Relaxed structures: YSc2N3

A uniaxial stress strained YSc2N3 along [1-100]. Positive strain is tensile. Indices refer to the conventional cell of the ordered crystal (P-3m1). On the cubic axes of the simpler crystal in which Sc and Y aren't told apart, [1-100] is of the type <211>. The atoms and the rest of the lattice relaxed, so that the only stress is the imposed one.

YSc2N3 (P-3m1), -1.6% uniaxial strain along [1-100], relaxed in PBE (VASP):
{"group": "C2/m", "cell": {"a": 5.608, "b": 3.302, "c": 8.076, "beta": 90.04}, "sites": [["N", "2c", 0, 0, 0.5], ["N", "4i", 0.1653, 0.5, 0.8201], ["Sc", "4i", 0.1672, 0.5, 0.3402], ["Y", "2a", 0, 0, 0]]}

YSc2N3 (P-3m1), -0.8% uniaxial strain along [1-100], relaxed in PBE (VASP):
{"group": "C2/m", "cell": {"a": 5.654, "b": 3.296, "c": 8.063, "beta": 90.03}, "sites": [["N", "2c", 0, 0, 0.5], ["N", "4i", 0.166, 0.5, 0.8202], ["Sc", "4i", 0.1669, 0.5, 0.3402], ["Y", "2a", 0, 0, 0]]}

YSc2N3 (P-3m1), +0.8% uniaxial strain along [1-100], relaxed in PBE (VASP):
{"group": "C2/m", "cell": {"a": 5.745, "b": 3.285, "c": 8.04, "beta": 90.06}, "sites": [["N", "2c", 0, 0, 0.5], ["N", "4i", 0.1674, 0.5, 0.1797], ["Sc", "4i", 0.1664, 0.5, 0.6598], ["Y", "2a", 0, 0, 0]]}

YSc2N3 (P-3m1), +1.6% uniaxial strain along [1-100], relaxed in PBE (VASP):
{"group": "C2/m", "cell": {"a": 5.791, "b": 3.279, "c": 8.03, "beta": 90.16}, "sites": [["N", "2c", 0, 0, 0.5], ["N", "4i", 0.1683, 0.5, 0.1796], ["Sc", "4i", 0.1661, 0.5, 0.6598], ["Y", "2a", 0, 0, 0]]}

YSc2N3 (P-3m1), +1.6% uniaxial strain along [1-100], other dimensions held, relaxed in PBE (VASP):
{"group": "C2/m", "cell": {"a": 5.791, "b": 3.291, "c": 8.052, "beta": 90.0}, "sites": [["N", "2c", 0, 0, 0.5], ["N", "4i", 0.1679, 0.5, 0.1795], ["Sc", "4i", 0.1663, 0.5, 0.6598], ["Y", "2a", 0, 0, 0]]}
